InAlS3 (Cc)

This crystal was derived from InGaS3 (Cc; itself made from Ga2S3 by substitution) by replacing Ga by Al.

How was it computed?
We optimised the atoms and lattice with plane-wave r2SCAN in VASP, keeping the symmetry. We then ran the hybrid PBE0@PBE (GPAW) on the result. For comparison we relaxed it with PBEsol (GPAW).

Computing times, on virtual CPUs of a shared server
Method | k-points | One run
r2SCAN (VASP) | 5×5×4 | not given
r2SCAN (GPAW) | 5×5×4 | 12 min on 8 CPUs
PBEsol (GPAW) | 5×5×4 | 3.6 min on 2 CPUs
SCAN (GPAW) | 5×5×4 | 11 min on 8 CPUs
PBE0@PBE (GPAW) | 3×3×2 | 1.7 min on 2 CPUs
One run is the wall time to compute the 10-atom cell from scratch, at fixed geometry with those k-points, plus any analysis of its bands, orbitals and charges, which differs between methods.

The formation energy's elemental references include the S8 molecule.

What does the calculation predict?
Property | r2SCAN | PBE0@PBE | PBEsol
Band gap (eV) | 2.20 | 3.46 | 1.60
Formation energy (eV/atom) | −0.988 | n/a | −0.801
Volume per atom (Å³) | 24.56 | n/a | 23.74
Harmonic-mean electron mass (m_e) | 0.329 | n/a | 0.267
Harmonic-mean hole mass (m_e) | 1.40 | n/a | n/a

In r2SCAN the gap is nearly direct; the valence edge is mainly S p; the conduction edge is mainly In s, S s and S p.

What is known of its stability?
At 0 K, the machine-learned potential PET-OMAD-S finds no imaginary vibration in a supercell of 80 atoms.

Where are the atoms?
The crystal is monoclinic (Cc). Its primitive cell in fractional coordinates:
a, b, c = 6.776, 6.776, 7.246 Å; α, β, γ = 116.91°, 116.91°, 59.99°
S 0.7413 0.6048 0.5034
S 0.6048 0.7413 0.0034
S 0.4223 0.2137 0.4652
S 0.2137 0.4223 0.9652
S 0.9161 0.0714 0.0392
S 0.0714 0.9161 0.5392
Al 0.7315 0.8677 0.3766
Al 0.8677 0.7315 0.8766
In 0.3461 0.5631 0.3666
In 0.5631 0.3461 0.8666

Al has 4 S at 2.18 to 2.31 Å; In has 4 S at 2.39 to 2.52 Å.